Relaxed structures: Si4Ge3C

In Si4Ge3C, every Si atom was replaced by Ti, Sn or Ta. Each began in the structure of Si4Ge3C, and the atoms and the lattice relaxed within its symmetry.

Ti4Ge3C (P-43m), unstable to distortion according to a learned potential, relaxed in LDA:
{"group": "P-43m", "cell": {"a": 5.388}, "sites": [["C", "1a", 0, 0, 0], ["Ge", "3c", 0, 0.5, 0.5], ["Ti", "4e", 0.2088, 0.2088, 0.7912]]}

Sn4Ge3C (P-43m), relaxed in LDA:
{"group": "P-43m", "cell": {"a": 5.79}, "sites": [["C", "1a", 0, 0, 0], ["Ge", "3c", 0, 0.5, 0.5], ["Sn", "4e", 0.2263, 0.2263, 0.7737]]}

Ta4Ge3C (P-43m), unstable to distortion according to a learned potential, relaxed in LDA:
{"group": "P-43m", "cell": {"a": 5.454}, "sites": [["C", "1a", 0, 0, 0], ["Ge", "3c", 0, 0.5, 0.5], ["Ta", "4e", 0.2143, 0.2143, 0.7857]]}
